AuGaSe2 (P42/m)

The starting structure is a calculated one from the Open Quantum Materials Database.

The geometry is from HSE06 (our DFT code, 420 eV cutoff) under symmetry constraints. Single-point runs followed with r2SCAN+SOC (our DFT code). Values from r2SCAN (our DFT code) follow a separate relaxation.

Computing times, on virtual CPUs of a shared AMD EPYC server
Method | k-points | One run
HSE06 (our DFT code) | 4×4×4 | 43 s on 4 CPUs
HSE06 (VASP) | 4×4×4 | not given
r2SCAN (our DFT code) | 4×4×4 | 37 s on 1 CPU
r2SCAN+SOC (our DFT code) | 4×4×4 | 69 s on 2 CPUs
HSEsol (VASP) | 2×2×2 | not given
One run is the wall time to compute the 8-atom cell from scratch, at fixed geometry with those k-points, plus any analysis of its bands, orbitals and charges, which differs between methods.

data_AuGaSe2
_symmetry_space_group_name_H-M 'P42/m'
_symmetry_Int_Tables_number 84
_cell_length_a 6.527
_cell_length_b 6.527
_cell_length_c 6.396
_cell_angle_alpha 90
_cell_angle_beta 90
_cell_angle_gamma 90
loop_
_atom_site_label
_atom_site_fract_x
_atom_site_fract_y
_atom_site_fract_z
Ga1 0 0 0.25
Se1 0.2084 0.1925 0
Au1 0 0.5 0

Ga has 4 Se at 2.45 Å.

Property | HSE06 | r2SCAN | r2SCAN+SOC
Band gap (eV) | 3.37 | 2.46 | 2.58
Formation energy (eV/atom) | −0.499 | −0.440 | n/a
Volume per atom (Å³) | 34.06 | 30.78 | n/a
Harmonic-mean electron mass (m_e) | n/a | 0.762 | 0.887
Harmonic-mean hole mass (m_e) | n/a | 0.76 | n/a

In HSE06 the gap is indirect; the valence edge is mainly Se p and Au d; the conduction edge is mainly Ga s and Se p. LDA in the program GPAW disagrees on the harmonic-mean hole mass, giving 1.56 m_e. Local-orbital LDA in the program GPAW disagrees on the harmonic-mean hole mass, giving 1.55 m_e.

At 0 K, PBEsol in our DFT code finds no imaginary vibration at the zone centre, though the machine-learned potential SevenNet-0 finds almost no stiffness against one strain.